Rb2BaPtO4 (I-4m2)

Rb2BaPtO4 was derived from K2BaPtO4 (I-4m2) by replacing K by Rb.

Method
We optimised the atoms and lattice with plane-wave r2SCAN in our DFT code, keeping the symmetry. For comparison we relaxed it with PBEsol (our DFT code), the machine-learned potential MACE-MPA-0 and OFR2 (VASP).

Computing times, on virtual CPUs of a shared AMD EPYC server
Method | k-points | One run
r2SCAN (our DFT code) | 9×9×9 | 2.1 min on 1 CPU
PBEsol (our DFT code) | 9×9×9 | 83 s on 1 CPU
OFR2 (VASP) | 9×9×9 | not given
r2SCAN+D3(BJ)-ATM (our DFT code) | 9×9×9 | 2.2 min on 2 CPUs
HSE03 (our DFT code) | 7×7×7 | 81 s on 6 CPUs
HSE06 (our DFT code) | 7×7×7 | 91 s on 6 CPUs
MACE-MPA-0 | n/a | under 1 s on 1 CPU
One run is the wall time to compute the 8-atom cell from scratch, at fixed geometry with those k-points, plus any analysis of its bands, orbitals and charges, which differs between methods.

OFR2 is an orbital-free form of r2SCAN, made for metals, which takes the density's Laplacian in place of the kinetic energy density. The density of states is a broadened average over interpolated bands, and can be 20% or more from the value at the Fermi level itself.

Structure
The crystal is tetragonal (I-4m2). Its primitive cell in fractional coordinates:
a, b, c = 5.794, 5.794, 5.794 Å; α, β, γ = 112.21°, 112.21°, 104.13°
O 0.5395 0.4605 0.5
O 0.9605 0.4605 0.921
O 0.9605 0.0395 0.5
O 0.5395 0.0395 0.079
Rb 0 0 0
Rb 0.25 0.75 0.5
Ba 0.5 0.5 0
Pt 0.75 0.25 0.5

Stability
At 0 K, r2SCAN finds no imaginary vibration at the zone centre, though the hybrid HSE03 in our DFT code finds it unstable, with imaginary vibration at the zone centre (down to 48i cm⁻¹).

Properties
Property | Method and value
Formation energy (eV/atom) | r2SCAN gives −1.525, PBEsol gives −1.435, MACE-MPA-0 gives −1.527, OFR2 gives −1.468
Volume per atom (Å³) | r2SCAN gives 18.60, PBEsol gives 18.13, MACE-MPA-0 gives 19.79, OFR2 gives 18.20
Bulk modulus (GPa) | PBEsol gives 58
Density of states at E_F (states/eV per atom) | r2SCAN gives 1.37, PBEsol gives 1.35, OFR2 gives 1.40
Shear modulus (GPa) | PBEsol gives 22
Debye temperature from elasticity (K) | PBEsol gives 233
Highest phonon at Γ (cm⁻¹) | r2SCAN gives 697, PBEsol gives 693, MACE-MPA-0 gives 594

It has no band gap in r2SCAN, and the states at the Fermi level are mainly O p and Pt d.